Relaxed structures: W3Mo

Biaxial strain was applied to W3Mo in the (0001) plane. Positive strain is tensile. Indices refer to the conventional cell of the ordered crystal (R-3m). On the cubic axes of the simpler crystal in which Mo and W aren't told apart, (0001) is of the type {111}. The atoms and the rest of the lattice relaxed, so that the only stress is the imposed one.

W3Mo (R-3m), -1% biaxial strain in the (0001) plane, relaxed in r2SCAN (VASP):
{"group": "R-3m", "cell": {"a": 8.871, "c": 2.77}, "sites": [["Mo", "3b", 0, 0, 0.5], ["W", "9d", 0, 0.5, 0.5]]}

W3Mo (R-3m), -1% biaxial strain in the (0001) plane, relaxed in PBE (VASP):
{"group": "R-3m", "cell": {"a": 8.904, "c": 2.779}, "sites": [["Mo", "3b", 0, 0, 0.5], ["W", "9d", 0, 0.5, 0.5]]}

W3Mo (R-3m), +1% biaxial strain in the (0001) plane, relaxed in r2SCAN (VASP):
{"group": "R-3m", "cell": {"a": 9.051, "c": 2.723}, "sites": [["Mo", "3b", 0, 0, 0.5], ["W", "9d", 0, 0.5, 0.5]]}

W3Mo (R-3m), +1% biaxial strain in the (0001) plane, relaxed in PBE (VASP):
{"group": "R-3m", "cell": {"a": 9.084, "c": 2.732}, "sites": [["Mo", "3b", 0, 0, 0.5], ["W", "9d", 0, 0.5, 0.5]]}

W3Mo (R-3m), +2% biaxial strain in the (0001) plane, relaxed in r2SCAN (VASP):
{"group": "R-3m", "cell": {"a": 9.14, "c": 2.703}, "sites": [["Mo", "3b", 0, 0, 0.5], ["W", "9d", 0, 0.5, 0.5]]}

W3Mo (R-3m), +2% biaxial strain in the (0001) plane, relaxed in PBE (VASP):
{"group": "R-3m", "cell": {"a": 9.174, "c": 2.712}, "sites": [["Mo", "3b", 0, 0, 0.5], ["W", "9d", 0, 0.5, 0.5]]}

W3Mo (R-3m), +2% biaxial strain in the (0001) plane, other dimensions held, relaxed in r2SCAN (VASP):
{"group": "R-3m", "cell": {"a": 9.14, "c": 2.745}, "sites": [["Mo", "3b", 0, 0, 0.5], ["W", "9d", 0, 0.5, 0.5]]}

W3Mo (R-3m), +2% biaxial strain in the (0001) plane, other dimensions held, relaxed in PBE (VASP):
{"group": "R-3m", "cell": {"a": 9.174, "c": 2.754}, "sites": [["Mo", "3b", 0, 0, 0.5], ["W", "9d", 0, 0.5, 0.5]]}
